Relaxed structures: Bi2Sb2SeTe5

In Bi2Sb2SeTe5, one Bi atom in 6 was replaced by Mg or Pb. All runs used one cell of 30 atoms, in which the atoms and the lattice relaxed.

Bi2Sb2SeTe5 (P-1), relaxed in PBE+D3(BJ) (VASP):
{"group": "P-1", "cell": {"a": 4.292, "b": 7.42, "c": 10.309, "alpha": 96.42, "beta": 101.88, "gamma": 90.16}, "sites": [["Bi", "2i", 0.4036, 0.7928, 0.8058], ["Sb", "2i", 0.0913, 0.6886, 0.1848], ["Se", "1e", 0.5, 0.5, 0], ["Te", "1a", 0, 0, 0], ["Te", "2i", 0.1843, 0.4023, 0.3699], ["Te", "2i", 0.3238, 0.1194, 0.644]]}

Mg substituting for Bi in Bi2Sb2SeTe5 (P-1), 1 in 6, relaxed in PBE+D3(BJ) (VASP):
30
Lattice="0.8171 -4.2268 -7.2869 10.0028 2.1598 -0.0315 -0.8525 -8.5655 7.348" pbc="T T T"
Sb 8.768 -2.066 -5.04
Te 4.111 -4.084 -4.45
Se 10.399 -4.191 -3.67
Te 6.571 -6.343 -2.94
Te 6.643 -2.097 -2.923
Sb 2.145 -4.221 -2.3
Sb 2.132 -8.569 -2.195
Bi 8.146 -8.507 -1.496
Bi 8.236 -4.265 -1.485
Bi 8.25 0.055 -1.515
Te 3.703 -6.394 -0.855
Te 3.732 -2.109 -0.875
Te 3.551 -10.657 -0.703
Te -0.004 -4.262 0.02
Te 0.026 -12.696 0.111
Te 0.013 -8.624 0.103
Te 6.322 0.03 0.84
Te 6.243 -8.526 0.908
Te 6.288 -4.247 0.882
Bi 1.783 -6.431 1.535
Bi 1.807 -2.096 1.516
Mg 1.587 -10.658 1.593
Sb 7.837 -6.405 2.302
Sb 7.893 -2.11 2.26
Te 3.253 -8.667 2.881
Te 3.387 -4.271 2.956
Se -0.37 -10.691 3.607
Se -0.432 -6.424 3.687
Te 5.721 -6.436 4.398
Sb 1.322 -8.522 5.057

Pb substituting for Bi in Bi2Sb2SeTe5 (P-1), 1 in 6, relaxed in PBE+D3(BJ) (VASP):
30
Lattice="0.8088 -4.2345 -7.3153 10.0652 2.1915 -0.0297 -0.8676 -8.6394 7.4076" pbc="T T T"
Sb 8.749 -2.075 -5.046
Te 4.227 -4.27 -4.342
Se 10.439 -4.2 -3.666
Se 10.408 0.062 -3.673
Te 6.62 -2.104 -2.955
Te 6.624 -6.402 -2.901
Sb 2.119 -4.268 -2.269
Sb 2.103 -8.574 -2.227
Bi 8.23 -8.546 -1.462
Bi 8.245 -4.247 -1.491
Bi 8.265 0.041 -1.53
Te 3.706 -2.125 -0.874
Te 3.683 -10.695 -0.834
Te 3.675 -6.42 -0.838
Te 10.011 -6.373 0.014
Te 10.034 -2.098 0.003
Te 10.045 2.172 -0.047
Te 6.309 -8.549 0.93
Te 6.332 -4.269 0.911
Te 6.322 0.019 0.88
Bi 1.788 -2.12 1.528
Pb 1.728 -10.727 1.605
Bi 1.769 -6.449 1.567
Sb 7.909 -6.441 2.335
Sb 7.9 -2.116 2.282
Te 3.395 -8.556 3.008
Te 3.378 -4.283 2.959
Se -0.425 -6.468 3.723
Te 5.789 -6.442 4.429
Sb 1.311 -8.574 5.111
